Triclinic HfSnS2SeTe from first principles

This crystal was derived from Hf2S2SeTe (Pm; itself made from HfSSe by substitution) by replacing 50% of the Hf by Sn in an ordered pattern.

How was it computed?
We optimised the atoms and lattice with plane-wave r2SCAN+D3(BJ) in VASP. For comparison we relaxed it with rev-vdW-DF2 (VASP).

Computing times, on virtual CPUs of a shared Intel Xeon server
Method | k-points | One run
r2SCAN+D3(BJ) (VASP) | 5×5×5 | not given
r2SCAN+D3(BJ) (GPAW) | 5×5×5 | 8 min on 8 CPUs
rev-vdW-DF2 (VASP) | 5×5×5 | not given
OFR2 (VASP) | 5×5×5 | not given
One run is the wall time to compute the 12-atom cell from scratch, at fixed geometry with those k-points, plus any analysis of its bands, orbitals and charges, which differs between methods.

The formation energy's elemental references include the S8 molecule. The density of states is a broadened average over interpolated bands, and can be 20% or more from the value at the Fermi level itself.

What does the calculation predict?
Property | Method and value
Formation energy (eV/atom) | r2SCAN+D3(BJ) gives −0.942, rev-vdW-DF2 gives −0.835
Volume per atom (Å³) | r2SCAN+D3(BJ) gives 26.25, rev-vdW-DF2 gives 26.30
Density of states within 0.4 eV of E_F (states/eV per atom) | r2SCAN+D3(BJ) gives 0.20, rev-vdW-DF2 gives 0.27

It has no band gap in r2SCAN+D3(BJ).

What is known of its stability?
Its r2SCAN+D3(BJ) energy of mixing from Hf2S2SeTe and Sn2S2SeTe in the Pm structure is +33 meV/atom.

Where are the atoms?
The crystal is triclinic (P1). Its primitive cell in fractional coordinates:
a, b, c = 7.388, 7.36, 7.675 Å; α, β, γ = 105.2°, 105.34°, 118.36°
S 0.47 0.6956 0.1642
S 0.9666 0.2039 0.1719
S 0.9646 0.2 0.676
S 0.4648 0.7064 0.6615
Se 0.5333 0.3067 0.8209
Se 0.0218 0.7837 0.8397
Te 0.5421 0.264 0.3492
Te 0.0652 0.792 0.3174
Sn 0.2606 0.2461 0.9983
Sn 0.7629 0.7553 0.4999
Hf 0.7253 0.7697 0.9915
Hf 0.2226 0.2767 0.5097